Monoclinic Hf3TaSSe7 from first principles

The starting structure is that of HfSe2 (P-3m1), with 1/4 of the Hf replaced by Ta and 1/8 of the Se replaced by S in one ordered arrangement.

Method
We optimised the atoms and lattice with plane-wave PBE+D3(BJ) in VASP, keeping the symmetry.

Computing times, on virtual CPUs of a shared server
Method | k-points | One run
PBE+D3(BJ) (VASP) | 5×5×5 | 2.8 min on 2 CPUs
One run is the wall time to compute the 12-atom cell from scratch, at fixed geometry with those k-points, plus any analysis of its bands, orbitals and charges, which differs between methods.

The density of states is a broadened average over interpolated bands, and can be 20% or more from the value at the Fermi level itself. The formation energy's elemental references include the S8 molecule.

Structure
The crystal is monoclinic (Cm). Its primitive cell in POSCAR format:
Hf3TaSSe7
1.0
6.0523 -3.618 0.0003
6.0523 3.618 0.0003
0.0004 0 6.2733
S Se Hf Ta
1 7 3 1
Direct
0.879 0.879 0.6669
0.1199 0.6113 0.1634
0.1333 0.1333 0.332
0.6113 0.1199 0.1634
0.6314 0.6314 0.3282
0.8762 0.3899 0.8361
0.3651 0.3651 0.6742
0.3899 0.8762 0.8361
0.9988 0.9988 0.9965
0.7496 0.246 0.5015
0.246 0.7496 0.5015
0.4993 0.4993 0.0002

Properties
Formation energy (eV/atom): PBE+D3(BJ) gives −1.224
Volume per atom (Å³): PBE+D3(BJ) gives 22.89
Density of states within 0.4 eV of E_F (states/eV per atom): PBE+D3(BJ) gives 0.29

It has no band gap in PBE+D3(BJ), and the states at the Fermi level are mainly Ta d and Hf d.